Relaxed structures: AlGaAs2

Biaxial strain was applied to AlGaAs2 in the (001) plane. Positive strain is tensile. The atoms and the rest of the lattice relaxed, so that the only stress is the imposed one.

AlGaAs2 (P-4m2), relaxed in PBEsol (VASP):
{"group": "P-4m2", "cell": {"a": 4.015, "c": 16.976}, "sites": [["Al", "1b", 0.5, 0.5, 0], ["Al", "2e", 0, 0, 0.1672], ["As", "2g", 0, 0.5, 0.0836], ["As", "2g", 0, 0.5, 0.417], ["As", "2g", 0, 0.5, 0.7494], ["Ga", "1d", 0, 0, 0.5], ["Ga", "2f", 0.5, 0.5, 0.334]]}

AlGaAs2 (P-4m2), relaxed in PBE (CP2K):
{"group": "P-4m2", "cell": {"a": 4.074, "c": 17.235}, "sites": [["Al", "1b", 0.5, 0.5, 0], ["Al", "2e", 0, 0, 0.1667], ["As", "2g", 0, 0.5, 0.0833], ["As", "2g", 0, 0.5, 0.4169], ["As", "2g", 0, 0.5, 0.7504], ["Ga", "1d", 0, 0, 0.5], ["Ga", "2f", 0.5, 0.5, 0.3339]]}

AlGaAs2 (P-4m2), -1.6% biaxial strain in the (001) plane, relaxed in PBEsol (VASP):
{"group": "P-4m2", "cell": {"a": 3.951, "c": 17.234}, "sites": [["Al", "1b", 0.5, 0.5, 0], ["Al", "2e", 0, 0, 0.1674], ["As", "2g", 0, 0.5, 0.0837], ["As", "2g", 0, 0.5, 0.4171], ["As", "2g", 0, 0.5, 0.7491], ["Ga", "1d", 0, 0, 0.5], ["Ga", "2f", 0.5, 0.5, 0.3341]]}

AlGaAs2 (P-4m2), -1.6% biaxial strain in the (001) plane, relaxed in PBE (CP2K):
{"group": "P-4m2", "cell": {"a": 4.009, "c": 17.475}, "sites": [["Al", "1b", 0.5, 0.5, 0], ["Al", "2e", 0, 0, 0.1669], ["As", "2g", 0, 0.5, 0.0834], ["As", "2g", 0, 0.5, 0.4171], ["As", "2g", 0, 0.5, 0.7501], ["Ga", "1d", 0, 0, 0.5], ["Ga", "2f", 0.5, 0.5, 0.3342]]}

AlGaAs2 (P-4m2), -0.8% biaxial strain in the (001) plane, relaxed in PBEsol (VASP):
{"group": "P-4m2", "cell": {"a": 3.983, "c": 17.106}, "sites": [["Al", "1b", 0.5, 0.5, 0], ["Al", "2e", 0, 0, 0.1673], ["As", "2g", 0, 0.5, 0.0837], ["As", "2g", 0, 0.5, 0.417], ["As", "2g", 0, 0.5, 0.7493], ["Ga", "1d", 0, 0, 0.5], ["Ga", "2f", 0.5, 0.5, 0.334]]}

AlGaAs2 (P-4m2), -0.8% biaxial strain in the (001) plane, relaxed in PBE (CP2K):
{"group": "P-4m2", "cell": {"a": 4.041, "c": 17.356}, "sites": [["Al", "1b", 0.5, 0.5, 0], ["Al", "2e", 0, 0, 0.1668], ["As", "2g", 0, 0.5, 0.0834], ["As", "2g", 0, 0.5, 0.417], ["As", "2g", 0, 0.5, 0.7502], ["Ga", "1d", 0, 0, 0.5], ["Ga", "2f", 0.5, 0.5, 0.3341]]}

AlGaAs2 (P-4m2), +0.8% biaxial strain in the (001) plane, relaxed in PBEsol (VASP):
{"group": "P-4m2", "cell": {"a": 4.047, "c": 16.844}, "sites": [["Al", "1b", 0.5, 0.5, 0], ["Al", "2e", 0, 0, 0.1671], ["As", "2g", 0, 0.5, 0.0836], ["As", "2g", 0, 0.5, 0.417], ["As", "2g", 0, 0.5, 0.7496], ["Ga", "1d", 0, 0, 0.5], ["Ga", "2f", 0.5, 0.5, 0.3338]]}

AlGaAs2 (P-4m2), +0.8% biaxial strain in the (001) plane, relaxed in PBE (CP2K):
{"group": "P-4m2", "cell": {"a": 4.106, "c": 17.112}, "sites": [["Al", "1b", 0.5, 0.5, 0], ["Al", "2e", 0, 0, 0.1664], ["As", "2g", 0, 0.5, 0.0832], ["As", "2g", 0, 0.5, 0.4168], ["As", "2g", 0, 0.5, 0.7508], ["Ga", "1d", 0, 0, 0.5], ["Ga", "2f", 0.5, 0.5, 0.3336]]}

AlGaAs2 (P-4m2), +1.6% biaxial strain in the (001) plane, relaxed in PBEsol (VASP):
{"group": "P-4m2", "cell": {"a": 4.079, "c": 16.71}, "sites": [["Al", "1b", 0.5, 0.5, 0], ["Al", "2e", 0, 0, 0.167], ["As", "2g", 0, 0.5, 0.0836], ["As", "2g", 0, 0.5, 0.4169], ["As", "2g", 0, 0.5, 0.7497], ["Ga", "1d", 0, 0, 0.5], ["Ga", "2f", 0.5, 0.5, 0.3337]]}

AlGaAs2 (P-4m2), +1.6% biaxial strain in the (001) plane, relaxed in PBE (CP2K):
{"group": "P-4m2", "cell": {"a": 4.139, "c": 16.992}, "sites": [["Al", "1b", 0.5, 0.5, 0], ["Al", "2e", 0, 0, 0.1655], ["As", "2g", 0, 0.5, 0.0828], ["As", "2g", 0, 0.5, 0.4159], ["As", "2g", 0, 0.5, 0.7522], ["Ga", "1d", 0, 0, 0.5], ["Ga", "2f", 0.5, 0.5, 0.3318]]}

AlGaAs2 (P-4m2), +1.6% biaxial strain in the (001) plane, other dimensions held, relaxed in PBEsol (VASP):
{"group": "P-4m2", "cell": {"a": 4.079, "c": 16.976}, "sites": [["Al", "1b", 0.5, 0.5, 0], ["Al", "2e", 0, 0, 0.1671], ["As", "2g", 0, 0.5, 0.0836], ["As", "2g", 0, 0.5, 0.4169], ["As", "2g", 0, 0.5, 0.7497], ["Ga", "1d", 0, 0, 0.5], ["Ga", "2f", 0.5, 0.5, 0.3338]]}

AlGaAs2 (P-4m2), +1.6% biaxial strain in the (001) plane, other dimensions held, relaxed in PBE (CP2K):
{"group": "P-4m2", "cell": {"a": 4.139, "c": 17.234}, "sites": [["Al", "1b", 0.5, 0.5, 0], ["Al", "2e", 0, 0, 0.1663], ["As", "2g", 0, 0.5, 0.0832], ["As", "2g", 0, 0.5, 0.4167], ["As", "2g", 0, 0.5, 0.751], ["Ga", "1d", 0, 0, 0.5], ["Ga", "2f", 0.5, 0.5, 0.3334]]}
